Computed properties of Li2PbGeS3Se (Cmm2)

This crystal was derived from Li2BaGeS3Se (Cm) by replacing Ba by Pb, then rearranging the S and Se atoms into a pattern of space group Cm.

Method
VASP relaxed the cell in HSE06, with PBE PAW potentials (Li_sv, S, Ge_d, Se, Pb_d), a 520 eV cutoff, Gaussian smearing of 0.02 eV, 25% exact exchange screened at 0.2 1/Å, and energies, forces and stresses corrected to twice the k-points along each axis by r2SCAN's change. A copy was also relaxed with r2SCAN (VASP).

Computing times, on virtual CPUs of a shared Intel Xeon server
Method | k-points | One run
HSE06 (VASP) | 2×2×2 | 5.6 min on 6 CPUs
r2SCAN (VASP) | 4×4×4 | 3.9 min on 4 CPUs
SCAN+rVV10 (VASP) | 4×4×4 | 5.9 min on 4 CPUs
rSCAN (VASP) | 4×4×4 | 9 min on 1 CPU
N12-SX (VASP) | 2×2×2 | 2.5 min on 16 CPUs
One run is the wall time to compute the 16-atom cell from scratch, at fixed geometry with those k-points, plus any analysis of its bands, orbitals and charges, which differs between methods. Semilocal runs correct the energies, forces and stresses of HSE06 (VASP) for a coarse k-mesh, and a single run's time leaves them out.

Spin-orbit coupling is left out of the properties listed below, though the crystal holds Pb. The formation energy's elemental references include the S8 molecule. The HSE06 k-mesh is coarse, which can put its gap about 0.1 eV off.

Structure
The crystal is orthorhombic (Cmm2). Its primitive cell in extended XYZ format, in Å:
16
Lattice="0.0211 -4.5989 4.6256 0.0211 4.5989 4.6256 -8.2718 0 0.0378" pbc="T T T"
Li -4.035 2.299 4.626
Li -0.018 -2.299 4.608
Li -4.035 -2.299 4.626
Li -0.018 2.299 4.608
S -0.779 0 0.505
S -7.64 -1.774 6.956
S -3.287 -1.855 2.31
S -7.64 1.774 6.956
S -3.287 1.855 2.31
S -0.763 0 4.092
Se -5.005 0 5.01
Se -4.987 0 8.877
Ge -2.099 0 2.305
Ge -6.299 0 6.95
Pb -6.575 0 2.325
Pb -1.875 0 6.929

Properties
Property | HSE06 | r2SCAN
Band gap (eV) | 2.61 | 2.20
Formation energy (eV/atom) | −0.869 | −0.941
Volume per atom (Å³) | 22.00 | 21.79

In HSE06 the gap is indirect; the valence edge is mainly Se p and S p.

Stability
At 0 K, the machine-learned potential PET-OMat-S finds no imaginary vibration in a supercell of 64 atoms. In HSE06 another ordering, of space group Cm, lies 2 meV/atom lower.